Relaxed structures: Cu2SnSiP4

In Cu2SnSiP4, every Si atom was replaced by Ga or Ge. Each began in the structure of Cu2SnSiP4, and the atoms and the lattice relaxed within its symmetry.

Cu2SnSiP4 (I-4), relaxed in BEEF-vdW (VASP):
{"group": "I-4", "cell": {"a": 5.459, "c": 10.782}, "sites": [["Cu", "2a", 0, 0, 0], ["Cu", "2d", 0, 0.5, 0.75], ["P", "8g", 0.2253, 0.2323, 0.136], ["Si", "2c", 0, 0.5, 0.25], ["Sn", "2b", 0, 0, 0.5]]}

Cu2SnSiP4 (I-4), relaxed in r2SCAN+D3(BJ) (our DFT code):
{"group": "I-4", "cell": {"a": 5.351, "c": 10.619}, "sites": [["Cu", "2a", 0, 0, 0], ["Cu", "2d", 0, 0.5, 0.75], ["P", "8g", 0.2269, 0.228, 0.1354], ["Si", "2c", 0, 0.5, 0.25], ["Sn", "2b", 0, 0, 0.5]]}

Cu2SnGaP4 (I-4), relaxed in PBEsol (our DFT code):
{"group": "I-4", "cell": {"a": 5.396, "c": 10.718}, "sites": [["Cu", "2a", 0, 0, 0], ["Cu", "2d", 0, 0.5, 0.75], ["Ga", "2c", 0, 0.5, 0.25], ["P", "8g", 0.2159, 0.765, 0.8672], ["Sn", "2b", 0, 0, 0.5]]}

Cu2SnGaP4 (I-4), relaxed in BEEF-vdW (VASP):
{"group": "I-4", "cell": {"a": 5.524, "c": 10.878}, "sites": [["Cu", "2a", 0, 0, 0], ["Cu", "2d", 0, 0.5, 0.75], ["Ga", "2c", 0, 0.5, 0.25], ["P", "8g", 0.2213, 0.764, 0.8678], ["Sn", "2b", 0, 0, 0.5]]}

Cu2SnGaP4 (I-4), relaxed in r2SCAN+D3(BJ) (our DFT code):
{"group": "I-4", "cell": {"a": 5.406, "c": 10.669}, "sites": [["Cu", "2a", 0, 0, 0], ["Cu", "2d", 0, 0.5, 0.75], ["Ga", "2c", 0, 0.5, 0.25], ["P", "8g", 0.2188, 0.7646, 0.8674], ["Sn", "2b", 0, 0, 0.5]]}

Cu2SnGeP4 (I-4), relaxed in BEEF-vdW (VASP):
{"group": "I-4", "cell": {"a": 5.506, "c": 10.933}, "sites": [["Cu", "2a", 0, 0, 0], ["Cu", "2d", 0, 0.5, 0.75], ["Ge", "2c", 0, 0.5, 0.25], ["P", "8g", 0.2239, 0.7662, 0.8678], ["Sn", "2b", 0, 0, 0.5]]}

Cu2SnGeP4 (I-4), relaxed in r2SCAN+D3(BJ) (our DFT code):
{"group": "I-4", "cell": {"a": 5.382, "c": 10.75}, "sites": [["Cu", "2a", 0, 0, 0], ["Cu", "2d", 0, 0.5, 0.75], ["Ge", "2c", 0, 0.5, 0.25], ["P", "8g", 0.2209, 0.7662, 0.8678], ["Sn", "2b", 0, 0, 0.5]]}

Cu2SnGaP4 (I-4), held on the lattice of Cu2SnSiP4, relaxed in r2SCAN (our DFT code):
{"group": "I-4", "cell": {"a": 5.38, "c": 10.675}, "sites": [["Cu", "2a", 0, 0, 0], ["Cu", "2d", 0, 0.5, 0.75], ["Ga", "2c", 0, 0.5, 0.25], ["P", "8g", 0.2184, 0.7648, 0.8674], ["Sn", "2b", 0, 0, 0.5]]}

Cu2SnGaP4 (I-4), held on the lattice of Cu2SnSiP4, relaxed in PBEsol (our DFT code):
{"group": "I-4", "cell": {"a": 5.342, "c": 10.669}, "sites": [["Cu", "2a", 0, 0, 0], ["Cu", "2d", 0, 0.5, 0.75], ["Ga", "2c", 0, 0.5, 0.25], ["P", "8g", 0.2155, 0.7654, 0.8671], ["Sn", "2b", 0, 0, 0.5]]}

Cu2SnGaP4 (I-4), held on the lattice of Cu2SnSiP4, relaxed in BEEF-vdW (VASP):
{"group": "I-4", "cell": {"a": 5.459, "c": 10.783}, "sites": [["Cu", "2a", 0, 0, 0], ["Cu", "2d", 0, 0.5, 0.75], ["Ga", "2c", 0, 0.5, 0.25], ["P", "8g", 0.2205, 0.7644, 0.8676], ["Sn", "2b", 0, 0, 0.5]]}

Cu2SnGaP4 (I-4), held on the lattice of Cu2SnSiP4, relaxed in r2SCAN+D3(BJ) (our DFT code):
{"group": "I-4", "cell": {"a": 5.351, "c": 10.619}, "sites": [["Cu", "2a", 0, 0, 0], ["Cu", "2d", 0, 0.5, 0.75], ["Ga", "2c", 0, 0.5, 0.25], ["P", "8g", 0.2181, 0.765, 0.8673], ["Sn", "2b", 0, 0, 0.5]]}
